Orthorhombic TeCrO6 from first principles

This crystal was modelled from WCrO6 (Pm; itself made from CrO3 by substitution) by replacing W by Te.

Method
VASP relaxed the cell in rev-vdW-DF2, with PBE PAW potentials (O, Cr_pv, Te), a 520 eV cutoff, Gaussian smearing of 0.1 eV.

Computing times, on virtual CPUs of a shared server
Method | k-points | One run
rev-vdW-DF2 (VASP) | 9×5×9 | 2.6 min on 4 CPUs
SCAN (VASP) | 9×5×9 | 4.1 min on 2 CPUs
One run is the wall time to compute the 8-atom cell from scratch, at fixed geometry with those k-points, plus any analysis of its bands, orbitals and charges, which differs between methods.

A machine-learned potential finds that this structure, once disturbed, distorts and gains at least 59 meV per atom. The density of states is a broadened average over interpolated bands, and can be 20% or more from the value at the Fermi level itself. The orbitals' densities at the program's own Fermi level add up to more than the rev-vdW-DF2 density of states. Two such values in three are over 10% too low, and some by half. The properties listed below are for a state with no moment on Cr.

Structure
Orthorhombic, Amm2 (No. 38), with a = 7.138 Å, b = 5.481 Å, c = 5.482 Å
O 4d (0, 0.245, 0.240), 4e (1/2, 0.231, 0.262), 4c (0.268, 0, 0.961)
Cr 2b (1/2, 0, 0.086)
Te 2a (0, 0, 0.986)

Properties
Formation energy (eV/atom): rev-vdW-DF2 gives −1.195
Volume per atom (Å³): rev-vdW-DF2 gives 13.40
Density of states at E_F (states/eV per atom): rev-vdW-DF2 gives 0.16

It has no band gap in rev-vdW-DF2, and the states at the Fermi level are mainly O p.